Relaxed structures: Pd2AuCu3

Films of Pd2AuCu3 with (110) faces were cut to different thicknesses. Each has the bulk's composition, and bare surfaces. The in-plane lattice was held at the bulk's, and all atoms relaxed.

Pd2AuCu3 (P4/mmm), relaxed in r2SCAN+rVV10:
{"group": "P4/mmm", "cell": {"a": 3.029, "c": 8.772}, "sites": [["Au", "1b", 0, 0, 0.5], ["Cu", "1c", 0.5, 0.5, 0], ["Cu", "2h", 0.5, 0.5, 0.3257], ["Pd", "2g", 0, 0, 0.1638]]}

The (110) surface of Pd2AuCu3 (P4/mmm), 4.3 Å film, relaxed in r2SCAN:
12
Lattice="8.8107 0 0 0 4.3055 0 0 0 15.138" pbc="T T F"
Au 4.405 2.153 6.316
Pd 1.498 2.153 6.534
Pd 7.313 2.153 6.534
Cu 0 0 6.573
Cu 2.967 0 6.555
Cu 5.843 0 6.555
Pd 1.498 0 8.604
Pd 7.313 0 8.604
Cu 0 2.153 8.565
Cu 2.967 2.153 8.583
Cu 5.843 2.153 8.583
Au 4.405 0 8.822

The (110) surface of Pd2AuCu3 (P4/mmm), 4.3 Å film, relaxed in PBEsol:
12
Lattice="8.7628 0 0 0 4.2751 0 0 0 15.138" pbc="T T F"
Au 4.381 2.138 6.426
Cu 0 0 6.527
Cu 2.916 0 6.508
Cu 5.847 0 6.508
Pd 1.474 2.138 6.566
Pd 7.289 2.138 6.566
Pd 1.474 0 8.572
Pd 7.289 0 8.572
Cu 0 2.138 8.611
Cu 2.916 2.138 8.63
Cu 5.847 2.138 8.63
Au 4.381 0 8.712

The (110) surface of Pd2AuCu3 (P4/mmm), 4.3 Å film, relaxed in r2SCAN+rVV10:
12
Lattice="8.7702 0 0 0 4.2847 0 0 0 15.138" pbc="T T F"
Au 4.385 2.142 6.358
Cu 2.935 0 6.54
Cu 5.835 0 6.54
Pd 1.482 2.142 6.539
Pd 7.288 2.142 6.539
Cu 0 0 6.557
Pd 1.482 0 8.599
Pd 7.288 0 8.599
Cu 0 2.142 8.581
Cu 2.935 2.142 8.598
Cu 5.835 2.142 8.598
Au 4.385 0 8.78

The (110) surface of Pd2AuCu3 (P4/mmm), 6.4 Å film, relaxed in r2SCAN:
18
Lattice="8.8107 0 0 0 4.3055 0 0 0 17.276" pbc="T T F"
Cu 0 0 6.514
Cu 2.878 0 6.492
Cu 5.932 0 6.492
Pd 1.46 2.153 6.536
Au 4.405 2.153 6.463
Pd 7.35 2.153 6.536
Pd 1.448 0 8.638
Au 4.405 0 8.638
Pd 7.363 0 8.638
Cu 0 2.153 8.638
Cu 2.88 2.153 8.638
Cu 5.93 2.153 8.638
Pd 1.46 2.153 10.74
Pd 7.35 2.153 10.74
Cu 0 0 10.762
Cu 2.878 0 10.783
Cu 5.932 0 10.783
Au 4.405 2.153 10.813

The (110) surface of Pd2AuCu3 (P4/mmm), 6.4 Å film, relaxed in PBEsol:
18
Lattice="8.7628 0 0 0 4.2751 0 0 0 17.276" pbc="T T F"
Cu 0 0 6.522
Cu 2.867 0 6.5
Cu 5.896 0 6.5
Au 4.381 2.138 6.487
Pd 1.453 2.138 6.553
Pd 7.31 2.138 6.553
Pd 1.442 0 8.638
Au 4.381 0 8.638
Pd 7.32 0 8.638
Cu 0 2.138 8.638
Cu 2.87 2.138 8.638
Cu 5.893 2.138 8.638
Pd 1.453 2.138 10.723
Pd 7.31 2.138 10.723
Cu 0 0 10.754
Cu 2.867 0 10.776
Cu 5.896 0 10.776
Au 4.381 2.138 10.789

The (110) surface of Pd2AuCu3 (P4/mmm), 6.4 Å film, relaxed in r2SCAN+rVV10:
18
Lattice="8.7702 0 0 0 4.2847 0 0 0 17.276" pbc="T T F"
Cu 0 0 6.517
Cu 2.867 0 6.494
Cu 5.903 0 6.494
Pd 1.454 2.142 6.542
Au 4.385 2.142 6.471
Pd 7.317 2.142 6.542
Pd 1.443 0 8.638
Au 4.385 0 8.638
Pd 7.327 0 8.638
Cu 0 2.142 8.638
Cu 2.869 2.142 8.638
Cu 5.901 2.142 8.638
Pd 1.454 2.142 10.734
Pd 7.317 2.142 10.734
Cu 0 0 10.759
Cu 2.867 0 10.782
Cu 5.903 0 10.782
Au 4.385 2.142 10.805

The (110) surface of Pd2AuCu3 (P4/mmm), 8.6 Å film, relaxed in r2SCAN:
24
Lattice="8.8107 0 0 0 4.3055 0 0 0 19.4139" pbc="T T F"
Au 4.405 2.153 6.444
Cu 0 0 6.527
Cu 2.873 0 6.5
Cu 5.937 0 6.5
Pd 1.455 2.153 6.519
Pd 7.356 2.153 6.519
Pd 1.448 0 8.649
Au 4.405 0 8.649
Pd 7.363 0 8.649
Cu 0 2.153 8.616
Cu 2.875 2.153 8.607
Cu 5.936 2.153 8.607
Cu 0 0 10.798
Cu 2.875 0 10.807
Cu 5.936 0 10.807
Pd 1.448 2.153 10.765
Au 4.405 2.153 10.765
Pd 7.363 2.153 10.765
Pd 1.455 0 12.895
Pd 7.356 0 12.895
Cu 0 2.153 12.887
Cu 2.873 2.153 12.914
Cu 5.937 2.153 12.914
Au 4.405 0 12.97

The (110) surface of Pd2AuCu3 (P4/mmm), 8.6 Å film, relaxed in PBEsol:
24
Lattice="8.7628 0 0 0 4.2751 0 0 0 19.4139" pbc="T T F"
Cu 0 0 6.521
Cu 2.861 0 6.496
Cu 5.902 0 6.496
Au 4.381 2.138 6.489
Pd 1.446 2.138 6.562
Pd 7.317 2.138 6.562
Pd 1.441 0 8.634
Au 4.381 0 8.634
Pd 7.322 0 8.634
Cu 0 2.138 8.65
Cu 2.865 2.138 8.639
Cu 5.897 2.138 8.639
Cu 0 0 10.764
Cu 2.865 0 10.775
Cu 5.897 0 10.775
Pd 1.441 2.138 10.779
Au 4.381 2.138 10.78
Pd 7.322 2.138 10.779
Pd 1.446 0 12.852
Au 4.381 0 12.925
Pd 7.317 0 12.852
Cu 0 2.138 12.893
Cu 2.861 2.138 12.918
Cu 5.902 2.138 12.918

The (110) surface of Pd2AuCu3 (P4/mmm), 8.6 Å film, relaxed in r2SCAN+rVV10:
24
Lattice="8.7702 0 0 0 4.2847 0 0 0 19.4139" pbc="T T F"
Cu 0 0 6.53
Cu 2.863 0 6.501
Cu 5.907 0 6.501
Pd 1.448 2.142 6.535
Au 4.385 2.142 6.46
Pd 7.322 2.142 6.535
Pd 1.442 0 8.648
Au 4.385 0 8.648
Pd 7.328 0 8.648
Cu 0 2.142 8.627
Cu 2.865 2.142 8.617
Cu 5.905 2.142 8.617
Cu 0 0 10.787
Cu 2.865 0 10.797
Cu 5.905 0 10.797
Pd 1.442 2.142 10.766
Au 4.385 2.142 10.766
Pd 7.328 2.142 10.766
Pd 1.448 0 12.879
Pd 7.322 0 12.879
Cu 0 2.142 12.884
Cu 2.863 2.142 12.913
Cu 5.907 2.142 12.913
Au 4.385 0 12.954
